CoAgSn6 (R-3)

CoAgSn6 was built from NiAgSn6 (R-3) by replacing Ni by Co.

Method
Structure relaxed by r2SCAN in our DFT code. Relaxed separately: the hybrid HSE06 (our DFT code), PBEsol (our DFT code) and the machine-learned potential PET-OMat-S.

Computing times, on virtual CPUs of a shared AMD EPYC server
Method | k-points | One run
r2SCAN (our DFT code) | 7×7×7 | 75 s on 1 CPU
r2SCAN (VASP) | 7×7×7 | not given
PBEsol (our DFT code) | 7×7×7 | 53 s on 1 CPU
r2SCAN (our DFT code, second run) | 7×7×7 | 52 s on 1 CPU
HSE06 (our DFT code) | 6×6×6 | 40 s on 8 CPUs
PET-OMat-S | n/a | under 1 s on 1 CPU
PBEsol+DMFT (w2dynamics) | 6×6×6 | not given
One run is the wall time to compute the 8-atom cell from scratch, at fixed geometry with those k-points, plus any analysis of its bands, orbitals and charges, which differs between methods. DMFT's k-points and times are for primitive cells, which can have fewer atoms, and one run covers its bands and all the iterations of its loop.

The properties listed below are for a state with no moment on Co. HSE06 tends to make a metal's bands too wide and its moments too large, so a GGA is often nearer to measurement. The density of states is a broadened average over interpolated bands, and can be 20% or more from the value at the Fermi level itself.

Properties
Property | r2SCAN | HSE06 | PBEsol | PET-OMat-S
Formation energy (eV/atom) | 0.184 | 0.191 | 0.017 | 0.047
Volume per atom (Å³) | 24.27 | 24.14 | 23.57 | 24.77
Bulk modulus (GPa) | n/a | n/a | 66 | 50
Density of states at E_F (states/eV per atom) | 0.45 | 0.36 | 0.50 | n/a
Highest phonon at Γ (cm⁻¹) | n/a | n/a | 255 | 235

It has no band gap in r2SCAN, and the states at the Fermi level are mainly Sn p and Co d. It has none in HSE06 either. Dynamical mean-field theory (PBEsol+DMFT in w2dynamics; U = 7.3 eV and J = 0.88 eV on Co d) describes the paramagnet at 600 K. Such results depend on U and J. The paramagnet is a Fermi liquid. It has a mass enhancement of 1.1 and no large unscreened d moment.

Stability
At 0 K, PBEsol finds no imaginary vibration at the zone centre. In r2SCAN it is unstable against its elements.

Structure
Trigonal, R-3 (No. 148, hexagonal axes), with a = 6.418 Å, c = 16.326 Å
Co 3a (0, 0, 0)
Ag 3b (0, 0, 1/2)
Sn 18f (0.3604, 0.0749, 0.0802)